Relaxed structures: InSe

In a sheet of InSe, one In atom in 24 was replaced by Zn, Ge or Sn. All runs used one cell of 48 atoms, in which the atoms and the in-plane lattice relaxed.

Zn substituting for In in a sheet of InSe, 1 in 24, spin-polarized, relaxed in r2SCAN:
48
Lattice="12.1122 -6.993 0 0 13.986 0 0 0 18.3647" pbc="T T F"
Se 4.037 -2.33 6.526
Se 8.059 -2.322 6.51
Se 6.055 1.166 6.526
Se 10.094 1.164 6.526
Se 4.053 4.671 6.51
Se 8.076 4.663 6.526
Se 2.019 8.157 6.526
Se 6.057 8.159 6.526
Se 0 11.637 6.51
Se 10.146 -5.797 6.684
Se 1.966 1.196 6.684
Se 0 4.601 6.684
Zn 0 2.331 7.563
In 8.059 -4.637 7.792
In 6.049 -1.162 7.792
In 10.064 -1.164 7.792
In 8.075 2.331 7.789
In 4.053 2.356 7.792
In 2.049 5.829 7.792
In 6.063 5.831 7.792
In 10.107 5.801 7.792
In 0 9.316 7.792
In 4.037 9.324 7.789
In 2.005 12.794 7.792
In 0 2.331 10.382
In 8.028 -4.635 10.576
In 6.052 -1.163 10.593
In 10.047 -1.138 10.576
In 8.075 2.331 10.593
In 4.084 2.358 10.576
In 6.06 5.83 10.593
In 10.093 5.773 10.576
In 2.065 5.855 10.576
In 0 9.319 10.593
In 4.037 9.324 10.593
In 2.019 12.766 10.576
Se 10.119 -5.813 11.706
Se 1.994 1.18 11.706
Se 0 4.633 11.706
Se 4.042 -2.334 11.866
Se 8.064 -2.325 11.874
Se 6.062 1.163 11.866
Se 10.093 1.171 11.866
Se 4.049 4.668 11.874
Se 8.07 4.659 11.866
Se 2.019 8.164 11.866
Se 6.051 8.156 11.866
Se 0 11.642 11.874

Zn substituting for In in a sheet of InSe, 1 in 24, spin-polarized, relaxed in LDA:
48
Lattice="11.8671 -6.8515 0 0 13.703 0 0 0 18.3647" pbc="T T F"
Se 3.958 -2.285 6.542
Se 7.894 -2.274 6.532
Se 5.936 1.141 6.542
Se 9.889 1.145 6.542
Se 3.973 4.577 6.532
Se 7.909 4.566 6.542
Se 1.978 7.996 6.542
Se 5.931 7.992 6.542
Se 0 11.4 6.532
Se 9.945 -5.677 6.713
Se 1.922 1.174 6.713
Se 0 4.503 6.713
Zn 0 2.284 7.626
In 7.888 -4.543 7.822
In 5.926 -1.137 7.823
In 9.857 -1.134 7.822
In 3.979 2.308 7.822
In 7.911 2.284 7.819
In 2.01 5.717 7.822
In 5.942 5.714 7.823
In 9.899 5.677 7.822
In 0 9.126 7.823
In 3.956 9.135 7.819
In 1.968 12.529 7.822
In 0 2.284 10.289
In 5.929 -1.14 10.564
In 9.845 -1.112 10.552
In 4.004 2.307 10.552
In 7.911 2.284 10.564
In 2.022 5.74 10.552
In 5.938 5.712 10.564
In 9.885 5.656 10.552
In 0 9.131 10.564
In 3.956 9.135 10.564
In 7.863 9.158 10.552
In 1.982 12.508 10.552
Se 9.928 -5.687 11.671
Se 1.94 1.164 11.671
Se 0 4.523 11.671
Se 3.964 -2.289 11.851
Se 7.901 -2.278 11.854
Se 5.942 1.137 11.851
Se 9.889 1.152 11.851
Se 3.967 4.574 11.854
Se 7.903 4.563 11.851
Se 1.978 8.003 11.851
Se 5.925 7.989 11.851
Se 0 11.407 11.854

Ge substituting for In in a sheet of InSe, 1 in 24, spin-polarized, relaxed in r2SCAN:
48
Lattice="12.1111 -6.9924 0 0 13.9847 0 0 0 18.3647" pbc="T T F"
Se 4.023 -2.315 6.513
Se 8.07 -2.328 6.514
Se 10.099 1.145 6.513
Se 6.035 1.17 6.513
Se 4.041 4.664 6.514
Se 8.088 4.677 6.513
Se 2.012 8.138 6.513
Se 6.076 8.162 6.513
Se 0 11.649 6.514
Se 10.146 -5.796 6.577
Se 1.965 1.196 6.577
Se 0 4.6 6.577
Ge 0 2.331 7.702
In 8.072 -4.643 7.801
In 6.046 -1.16 7.777
In 10.075 -1.173 7.801
In 4.039 2.349 7.801
In 8.074 2.331 7.76
In 2.036 5.82 7.801
In 6.065 5.832 7.777
In 10.108 5.816 7.801
In 0 9.312 7.777
In 4.037 9.323 7.76
In 2.004 12.808 7.801
In 0 2.331 10.541
In 8.069 -4.658 10.593
In 6.055 -1.165 10.576
In 10.087 -1.163 10.593
In 4.042 2.334 10.593
In 8.074 2.331 10.563
In 2.024 5.829 10.593
In 6.056 5.827 10.576
In 10.093 5.821 10.593
In 0 9.323 10.576
In 4.037 9.323 10.563
In 2.018 12.813 10.593
Se 2.028 1.16 11.837
Se 6.062 1.164 11.838
Se 10.091 1.172 11.838
Se 0 4.673 11.837
Se 8.07 4.657 11.838
Se 2.021 8.164 11.838
Se 6.049 8.156 11.838
Se 10.083 8.152 11.837
Se 4.041 11.649 11.838
Se 8.068 -2.327 11.852
Se 4.043 4.665 11.852
Se 0 11.647 11.852

Ge substituting for In in a sheet of InSe, 1 in 24, spin-polarized, relaxed in LDA:
48
Lattice="11.8639 -6.8496 0 0 13.6993 0 0 0 18.3647" pbc="T T F"
Se 3.94 -2.265 6.529
Se 7.904 -2.28 6.528
Se 5.909 1.145 6.529
Se 9.895 1.12 6.529
Se 3.96 4.569 6.528
Se 7.924 4.585 6.529
Se 1.969 7.97 6.529
Se 5.955 7.994 6.529
Se 0 11.41 6.528
Se 9.944 -5.675 6.608
Se 1.92 1.175 6.608
Se 0 4.5 6.608
Ge 0 2.283 7.744
In 7.903 -4.544 7.831
In 5.923 -1.137 7.806
In 9.864 -1.147 7.831
In 3.961 2.306 7.831
In 7.909 2.283 7.784
In 2 5.702 7.831
In 5.941 5.713 7.806
In 9.903 5.691 7.831
In 0 9.123 7.806
In 3.955 9.133 7.784
In 1.961 12.541 7.831
In 5.931 -1.141 10.546
In 0 2.283 10.506
In 7.909 2.283 10.531
In 5.932 5.708 10.546
In 0 9.132 10.546
In 3.955 9.133 10.531
In 7.901 -4.559 10.565
In 9.876 -1.138 10.565
In 3.963 2.291 10.565
In 1.988 5.711 10.565
In 9.889 5.697 10.565
In 1.975 12.547 10.565
Se 7.901 -2.279 11.838
Se 1.983 1.138 11.81
Se 5.939 1.14 11.819
Se 9.884 1.149 11.819
Se 0 4.573 11.81
Se 3.963 4.571 11.838
Se 7.904 4.561 11.819
Se 1.98 7.998 11.819
Se 5.925 7.99 11.819
Se 9.881 7.988 11.81
Se 0 11.407 11.838
Se 3.96 11.411 11.819

Sn substituting for In in a sheet of InSe, 1 in 24, spin-polarized, relaxed in r2SCAN:
48
Lattice="12.1494 -7.0144 0 0 14.0289 0 0 0 18.3647" pbc="T T F"
Se 4.056 -2.34 6.519
Se 8.105 -2.341 6.534
Se 2.094 1.129 6.478
Se 6.08 1.165 6.519
Se 10.126 1.175 6.519
Se 4.045 4.673 6.534
Se 8.093 4.674 6.519
Se 0 4.756 6.478
Se 10.055 8.143 6.478
Se 2.024 8.19 6.519
Se 6.07 8.179 6.519
Se 0 11.696 6.534
Sn 0 2.338 7.674
In 6.072 -1.168 7.782
In 10.113 -1.147 7.792
In 4.074 2.337 7.792
In 8.1 2.338 7.777
In 6.077 5.847 7.782
In 10.111 5.825 7.792
In 2.036 5.867 7.792
In 0 9.35 7.782
In 4.05 9.353 7.777
In 8.075 9.351 7.792
In 2.038 12.839 7.792
In 2.033 -1.168 10.591
In 6.075 -1.169 10.579
In 10.13 -1.163 10.591
In 4.052 2.331 10.591
In 8.1 2.338 10.575
In 6.074 5.845 10.579
In 10.117 5.847 10.591
In 2.02 5.851 10.591
In 8.097 9.345 10.591
In 0 9.353 10.579
In 4.05 9.353 10.575
In 0 2.338 10.684
Se 4.056 -2.342 11.836
Se 8.102 -2.339 11.831
Se 6.081 1.166 11.836
Se 10.124 1.176 11.836
Se 4.048 4.675 11.831
Se 8.093 4.673 11.836
Se 2.025 8.191 11.836
Se 6.068 8.18 11.836
Se 0 11.693 11.831
Se 2.072 1.142 11.883
Se 0 4.731 11.883
Se 10.077 8.156 11.883

Sn substituting for In in a sheet of InSe, 1 in 24, spin-polarized, relaxed in LDA:
48
Lattice="11.9006 -6.8708 0 0 13.7416 0 0 0 18.3647" pbc="T T F"
Se 3.971 -2.29 6.535
Se 7.937 -2.292 6.546
Se 2.047 1.108 6.511
Se 5.952 1.141 6.535
Se 9.92 1.149 6.535
Se 3.964 4.579 6.546
Se 7.929 4.581 6.535
Se 0 4.654 6.511
Se 1.981 8.02 6.535
Se 5.948 8.012 6.535
Se 9.853 7.979 6.511
Se 0 11.455 6.546
Sn 0 2.29 7.725
In 5.948 -1.144 7.809
In 9.9 -1.124 7.822
In 3.993 2.294 7.822
In 7.934 2.29 7.803
In 2 5.747 7.822
In 5.953 5.727 7.809
In 9.907 5.701 7.822
In 0 9.158 7.809
In 3.967 9.161 7.803
In 7.907 9.165 7.822
In 1.993 12.571 7.822
In 5.95 -1.145 10.549
In 7.934 2.29 10.545
In 5.951 5.726 10.549
In 0 9.16 10.549
In 3.967 9.161 10.545
In 9.916 -1.139 10.561
In 3.973 2.288 10.561
In 1.985 5.732 10.561
In 9.912 5.721 10.561
In 7.927 9.159 10.561
In 1.988 12.592 10.561
In 0 2.29 10.653
Se 3.972 -2.294 11.817
Se 7.933 -2.29 11.818
Se 5.956 1.142 11.817
Se 9.917 1.152 11.817
Se 3.968 4.581 11.818
Se 7.928 4.577 11.817
Se 1.984 8.023 11.817
Se 5.944 8.013 11.817
Se 0 11.45 11.818
Se 2.03 1.118 11.855
Se 0 4.634 11.855
Se 9.871 7.989 11.855
